Relaxed structures: WFe4Al

In WFe4Al, one Al atom in 4 was replaced by Zn, Ga or Sn. All runs used one cell of 24 atoms, in which the atoms and the lattice relaxed.

Zn substituting for Al in WFe4Al (F-43m), 1 in 4, spin-polarized, relaxed in r2SCAN (VASP):
{"group": "P-43m", "cell": {"a": 6.71}, "sites": [["Al", "3d", 0, 0, 0.5], ["Fe", "4e", 0.1255, 0.1255, 0.1255], ["Fe", "12i", 0.1252, 0.375, 0.375], ["W", "4e", 0.2512, 0.2512, 0.7488], ["Zn", "1b", 0.5, 0.5, 0.5]]}

Zn substituting for Al in WFe4Al (F-43m), 1 in 4, spin-polarized, relaxed in PBEsol (VASP):
{"group": "P-43m", "cell": {"a": 6.57}, "sites": [["Al", "3d", 0, 0, 0.5], ["Fe", "4e", 0.1251, 0.1251, 0.1251], ["Fe", "12i", 0.1251, 0.3751, 0.3751], ["W", "4e", 0.2522, 0.2522, 0.7478], ["Zn", "1b", 0.5, 0.5, 0.5]]}

Ga substituting for Al in WFe4Al (F-43m), 1 in 4, spin-polarized, relaxed in r2SCAN (VASP):
{"group": "P-43m", "cell": {"a": 6.718}, "sites": [["Al", "3d", 0, 0, 0.5], ["Fe", "4e", 0.1252, 0.1252, 0.1252], ["Fe", "12i", 0.1247, 0.3747, 0.3747], ["Ga", "1b", 0.5, 0.5, 0.5], ["W", "4e", 0.25, 0.25, 0.75]]}

Ga substituting for Al in WFe4Al (F-43m), 1 in 4, spin-polarized, relaxed in PBEsol (VASP):
{"group": "P-43m", "cell": {"a": 6.577}, "sites": [["Al", "3d", 0, 0, 0.5], ["Fe", "4e", 0.1249, 0.1249, 0.1249], ["Fe", "12i", 0.1246, 0.3749, 0.3749], ["Ga", "1b", 0.5, 0.5, 0.5], ["W", "4e", 0.2505, 0.2505, 0.7495]]}

Sn substituting for Al in WFe4Al (F-43m), 1 in 4, spin-polarized, relaxed in r2SCAN (VASP):
{"group": "P-43m", "cell": {"a": 6.759}, "sites": [["Al", "3d", 0, 0, 0.5], ["Fe", "4e", 0.1244, 0.1244, 0.1244], ["Fe", "12i", 0.1217, 0.3731, 0.3731], ["Sn", "1b", 0.5, 0.5, 0.5], ["W", "4e", 0.2449, 0.2449, 0.7551]]}

Sn substituting for Al in WFe4Al (F-43m), 1 in 4, spin-polarized, relaxed in PBEsol (VASP):
{"group": "P-43m", "cell": {"a": 6.613}, "sites": [["Al", "3d", 0, 0, 0.5], ["Fe", "4e", 0.1242, 0.1242, 0.1242], ["Fe", "12i", 0.1212, 0.3731, 0.3731], ["Sn", "1b", 0.5, 0.5, 0.5], ["W", "4e", 0.2434, 0.2434, 0.7566]]}
